Relaxed structures: MgLu3O

Biaxial strain was applied to MgLu3O in the (111) plane. Positive strain is tensile. Indices refer to the conventional cell of the ordered crystal (Pm-3m). The atoms and the rest of the lattice relaxed, so that the only stress is the imposed one.

MgLu3O (Pm-3m), relaxed in SCAN+rVV10 (VASP):
{"group": "Pm-3m", "cell": {"a": 4.646}, "sites": [["Lu", "3c", 0, 0.5, 0.5], ["Mg", "1a", 0, 0, 0], ["O", "1b", 0.5, 0.5, 0.5]]}

MgLu3O (Pm-3m), relaxed in HISS (our DFT code):
{"group": "Pm-3m", "cell": {"a": 4.718}, "sites": [["Lu", "3c", 0, 0.5, 0.5], ["Mg", "1a", 0, 0, 0], ["O", "1b", 0.5, 0.5, 0.5]]}

MgLu3O (Pm-3m), +1% biaxial strain in the (111) plane, relaxed in r2SCAN (our DFT code):
{"group": "R-3m", "cell": {"a": 6.695, "c": 8.081}, "sites": [["Lu", "9e", 0, 0.5, 0], ["Mg", "3a", 0, 0, 0], ["O", "3b", 0, 0, 0.5]]}

MgLu3O (Pm-3m), +1% biaxial strain in the (111) plane, relaxed in PBEsol (our DFT code):
{"group": "R-3m", "cell": {"a": 6.641, "c": 8.012}, "sites": [["Lu", "9e", 0, 0.5, 0], ["Mg", "3a", 0, 0, 0], ["O", "3b", 0, 0, 0.5]]}

MgLu3O (Pm-3m), +1% biaxial strain in the (111) plane, relaxed in SCAN+rVV10 (VASP):
{"group": "R-3m", "cell": {"a": 6.638, "c": 7.997}, "sites": [["Lu", "9e", 0, 0.5, 0], ["Mg", "3a", 0, 0, 0], ["O", "3b", 0, 0, 0.5]]}

MgLu3O (Pm-3m), +1% biaxial strain in the (111) plane, relaxed in HSE06 (our DFT code):
{"group": "R-3m", "cell": {"a": 6.74, "c": 8.134}, "sites": [["Lu", "9e", 0, 0.5, 0], ["Mg", "3a", 0, 0, 0], ["O", "3b", 0, 0, 0.5]]}

MgLu3O (Pm-3m), +2% biaxial strain in the (111) plane, relaxed in r2SCAN (our DFT code):
{"group": "R-3m", "cell": {"a": 6.761, "c": 8.047}, "sites": [["Lu", "9e", 0, 0.5, 0], ["Mg", "3a", 0, 0, 0], ["O", "3b", 0, 0, 0.5]]}

MgLu3O (Pm-3m), +2% biaxial strain in the (111) plane, relaxed in PBEsol (our DFT code):
{"group": "R-3m", "cell": {"a": 6.707, "c": 7.973}, "sites": [["Lu", "9e", 0, 0.5, 0], ["Mg", "3a", 0, 0, 0], ["O", "3b", 0, 0, 0.5]]}

MgLu3O (Pm-3m), +2% biaxial strain in the (111) plane, relaxed in SCAN+rVV10 (VASP):
{"group": "R-3m", "cell": {"a": 6.703, "c": 7.964}, "sites": [["Lu", "9e", 0, 0.5, 0], ["Mg", "3a", 0, 0, 0], ["O", "3b", 0, 0, 0.5]]}

MgLu3O (Pm-3m), +2% biaxial strain in the (111) plane, relaxed in HSE06 (our DFT code):
{"group": "R-3m", "cell": {"a": 6.807, "c": 8.099}, "sites": [["Lu", "9e", 0, 0.5, 0], ["Mg", "3a", 0, 0, 0], ["O", "3b", 0, 0, 0.5]]}

MgLu3O (Pm-3m), +3% biaxial strain in the (111) plane, relaxed in r2SCAN (our DFT code):
{"group": "R-3m", "cell": {"a": 6.827, "c": 8.014}, "sites": [["Lu", "9e", 0, 0.5, 0], ["Mg", "3a", 0, 0, 0], ["O", "3b", 0, 0, 0.5]]}

MgLu3O (Pm-3m), +3% biaxial strain in the (111) plane, relaxed in PBEsol (our DFT code):
{"group": "R-3m", "cell": {"a": 6.772, "c": 7.935}, "sites": [["Lu", "9e", 0, 0.5, 0], ["Mg", "3a", 0, 0, 0], ["O", "3b", 0, 0, 0.5]]}

MgLu3O (Pm-3m), +3% biaxial strain in the (111) plane, relaxed in SCAN+rVV10 (VASP):
{"group": "R-3m", "cell": {"a": 6.769, "c": 7.929}, "sites": [["Lu", "9e", 0, 0.5, 0], ["Mg", "3a", 0, 0, 0], ["O", "3b", 0, 0, 0.5]]}

MgLu3O (Pm-3m), +3% biaxial strain in the (111) plane, relaxed in HSE06 (our DFT code):
{"group": "R-3m", "cell": {"a": 6.874, "c": 8.069}, "sites": [["Lu", "9e", 0, 0.5, 0], ["Mg", "3a", 0, 0, 0], ["O", "3b", 0, 0, 0.5]]}

MgLu3O (Pm-3m), +3% biaxial strain in the (111) plane, relaxed in HISS (our DFT code):
{"group": "R-3m", "cell": {"a": 6.873, "c": 8.07}, "sites": [["Lu", "9e", 0, 0.5, 0], ["Mg", "3a", 0, 0, 0], ["O", "3b", 0, 0, 0.5]]}

MgLu3O (Pm-3m), +3% biaxial strain in the (111) plane, other dimensions held, relaxed in r2SCAN (our DFT code):
{"group": "R-3m", "cell": {"a": 6.827, "c": 8.118}, "sites": [["Lu", "9e", 0, 0.5, 0], ["Mg", "3a", 0, 0, 0], ["O", "3b", 0, 0, 0.5]]}

MgLu3O (Pm-3m), +3% biaxial strain in the (111) plane, other dimensions held, relaxed in PBEsol (our DFT code):
{"group": "R-3m", "cell": {"a": 6.772, "c": 8.053}, "sites": [["Lu", "9e", 0, 0.5, 0], ["Mg", "3a", 0, 0, 0], ["O", "3b", 0, 0, 0.5]]}

MgLu3O (Pm-3m), +3% biaxial strain in the (111) plane, other dimensions held, relaxed in SCAN+rVV10 (VASP):
{"group": "R-3m", "cell": {"a": 6.769, "c": 8.049}, "sites": [["Lu", "9e", 0, 0.5, 0], ["Mg", "3a", 0, 0, 0], ["O", "3b", 0, 0, 0.5]]}

MgLu3O (Pm-3m), +3% biaxial strain in the (111) plane, other dimensions held, relaxed in HSE06 (our DFT code):
{"group": "R-3m", "cell": {"a": 6.874, "c": 8.173}, "sites": [["Lu", "9e", 0, 0.5, 0], ["Mg", "3a", 0, 0, 0], ["O", "3b", 0, 0, 0.5]]}
